Relaxed structures: W2SeTe3

In W2SeTe3, one Te atom in 12 (site 1 of 6) was replaced by As or Bi. All runs used one cell of 24 atoms, in which the atoms and the lattice relaxed.

W2SeTe3 (Pm), relaxed in PBE+D3(BJ):
{"group": "Pm", "cell": {"a": 6.249, "b": 3.407, "c": 13.464, "beta": 90.03}, "sites": [["Se", "1a", 0.8939, 0, 0.6474], ["Se", "1b", 0.7375, 0.5, 0.3691], ["Te", "1a", 0.2474, 0, 0.3977], ["Te", "1a", 0.2618, 0, 0.8512], ["Te", "1a", 0.6126, 0, 0.1183], ["Te", "1b", 0.1039, 0.5, 0.1626], ["Te", "1b", 0.3903, 0.5, 0.6187], ["Te", "1b", 0.7521, 0.5, 0.8953], ["W", "1a", 0.0023, 0, 0.014], ["W", "1a", 0.6415, 0, 0.5], ["W", "1b", 0.3618, 0.5, 0.9996], ["W", "1b", 0.9947, 0.5, 0.5167]]}

As substituting for Te (site 1 of 6) in W2SeTe3 (Pm), 1 in 12, relaxed in PBE+D3(BJ):
24
Lattice="0 -6.8053 0 -6.2555 -3.4026 -0.0104 -0.024 3.4026 -13.2899" pbc="T T T"
W -6.249 -6.765 -13.163
W -6.249 -3.443 -13.163
Te -2.432 -3.401 -11.764
Te -2.432 -0.002 -11.764
Te -5.623 -1.701 -11.182
Te -5.604 -5.104 -11.126
Se -1.667 -5.104 -8.402
Se -1.659 -1.701 -8.397
Te -4.735 -6.804 -8.011
Te -4.735 -3.404 -8.011
W -2.27 -3.403 -6.638
W -2.27 0 -6.638
W -0.066 -5.104 -6.41
W -0.069 -1.701 -6.393
Te -3.843 -5.104 -5.056
Te -3.849 -1.701 -5.061
Se -0.715 -3.416 -4.639
Se -0.715 0.013 -4.639
Te -4.586 -6.804 -2.05
Te -4.586 -3.404 -2.05
Te -1.509 -1.701 -1.432
As -1.547 -5.104 -1.1
W -3.961 -5.104 -0.063
W -3.975 -8.507 -0.047

Bi substituting for Te (site 1 of 6) in W2SeTe3 (Pm), 1 in 12, relaxed in PBE+D3(BJ):
24
Lattice="0 -6.8012 0 -6.3068 -3.4006 0.008 0.017 3.4006 -13.3121" pbc="T T T"
W -4.027 -5.101 -13.304
W -6.261 -6.806 -13.109
W -6.261 -3.396 -13.109
Te -2.422 -3.38 -11.772
Te -2.422 -0.02 -11.772
Te -5.634 -5.101 -11.113
Te -5.648 -1.7 -11.098
Se -1.641 -5.101 -8.396
Se -1.637 -1.7 -8.401
Te -4.728 -6.803 -7.999
Te -4.728 -3.399 -7.999
W -2.243 -3.396 -6.636
W -2.243 -0.005 -6.636
W -0.022 -5.101 -6.416
W -0.018 -1.7 -6.419
Te -3.835 -5.101 -5.06
Te -3.834 -1.7 -5.054
Se -0.665 -3.404 -4.658
Se -0.665 0.004 -4.658
Te -4.653 -6.803 -1.992
Te -4.653 -3.399 -1.992
Bi -1.585 -5.101 -1.566
Te -1.57 -1.7 -1.4
W -4.071 -5.101 0.006
